Relaxed structures: Mg2SSe

The S and Se atoms of Mg2SSe were arranged in different patterns on the sites that they share. All patterns used one cell of 16 atoms with 8 of these sites, and the atoms and the lattice relaxed.

Mg2SSe (Ima2), relaxed in PBE (GPAW):
{"group": "Ima2", "cell": {"a": 8.256, "b": 8.262, "c": 11.684}, "sites": [["Mg", "4b", 0.25, 0.0063, 0.8647], ["Mg", "4b", 0.25, 0.0068, 0.3722], ["Mg", "8c", 0.0066, 0.2424, 0.6183], ["S", "4a", 0, 0, 0.7438], ["S", "4b", 0.25, 0.2487, 0.9934], ["Se", "4a", 0, 0, 0.2425], ["Se", "4b", 0.25, 0.7487, 0.4934]]}

Mg2SSe (F-43m), relaxed in PBE (GPAW):
{"group": "F-43m", "cell": {"a": 11.682}, "sites": [["Mg", "4a", 0, 0, 0], ["Mg", "4b", 0, 0, 0.5], ["Mg", "24g", 0.0075, 0.25, 0.75], ["S", "16e", 0.1246, 0.1246, 0.8754], ["Se", "16e", 0.1259, 0.1259, 0.3741]]}
